Trigonal Cd2AsBr from first principles

The starting structure is that of CdSe (P6_3mc), with Se replaced by equal parts of As and Br in one ordered arrangement.

Method
Structure relaxed by PBEsol in the program VASP. Relaxed separately: the machine-learned potential PET-OMat-S and PBE (GPAW).

Computing times, on virtual CPUs of a shared server
Method | k-points | One run
PBEsol (VASP) | 10×10×6 | not given
PBE (GPAW) | 10×10×6 | 2 min on 2 CPUs
r2SCAN (GPAW) | 10×10×6 | 3.3 min on 2 CPUs
HSE06 (VASP) | 6×6×3 | not given
PET-OMat-S | n/a | under 1 s on 1 CPU
One run is the wall time to compute the 4-atom cell from scratch, at fixed geometry with those k-points, plus any analysis of its bands, orbitals and charges, which differs between methods.

The formation energy's elemental references include the Br2 molecule.

Properties
Property | PBEsol | PET-OMat-S | PBE
Formation energy (eV/atom) | −0.308 | −0.390 | −0.378
Volume per atom (Å³) | 30.65 | 33.21 | 32.90
Bulk modulus (GPa) | n/a | 21 | n/a
Shear modulus (GPa) | n/a | 9 | n/a
Debye temperature from elasticity (K) | n/a | 142 | n/a
Highest TO phonon at Γ (cm⁻¹) | 208 | 199 | n/a

It has no band gap in PBEsol.

Stability
At 0 K, PBEsol finds no imaginary vibration at the zone centre.

Structure
Trigonal, P3m1 (No. 156), with a = 4.448 Å, c = 7.157 Å
As 1a (0, 0, 0.404)
Br 1b (1/3, 2/3, 0.870)
Cd 1b (1/3, 2/3, 0.428), 1a (0, 0, 0.050)